Computed properties of Ru7Rh3 (P3m1)

The starting structure is that of Ru (P6_3/mmc), with 3/10 of the Ru replaced by Rh in one ordered arrangement.

We optimised the atoms and lattice with plane-wave PBEsol in VASP, keeping the symmetry. For comparison we relaxed it with the machine-learned potential MACE-MPA-0.

Computing times, on virtual CPUs of a shared server
Method | k-points | One run
PBEsol (VASP) | 13×13×2 | 2.9 min on 4 CPUs
MACE-MPA-0 | n/a | under 1 s on 1 CPU
One run is the wall time to compute the 10-atom cell from scratch, at fixed geometry with those k-points, plus any analysis of its bands, orbitals and charges, which differs between methods.

The density of states is a broadened average over interpolated bands, and can be 20% or more from the value at the Fermi level itself. The k-mesh alone can make changes of about 3% in the density of states, so its trend here is hardly resolved.

The crystal is trigonal (P3m1). Its primitive cell in extended XYZ format, in Å:
10
Lattice="2.6919 0 0 -1.346 2.3313 0 0 0 21.3225" pbc="T T T"
Ru 1.346 0.777 3.224
Ru 0 1.554 5.29
Ru 1.346 0.777 11.777
Ru 0 1.554 13.867
Ru 1.346 0.777 15.996
Ru 0 1.554 18.124
Ru 1.346 0.777 20.21
Rh 0 1.554 1.059
Rh 1.346 0.777 7.426
Rh 0 1.554 9.64

Property | PBEsol | MACE-MPA-0
Formation energy (eV/atom) | −0.001 | 0.004
Bulk modulus (GPa) | n/a | 327
Density of states within 0.4 eV of E_F (states/eV per atom) | 0.96 | n/a

At 0 K, MACE-MPA-0 finds no imaginary vibration at the zone centre.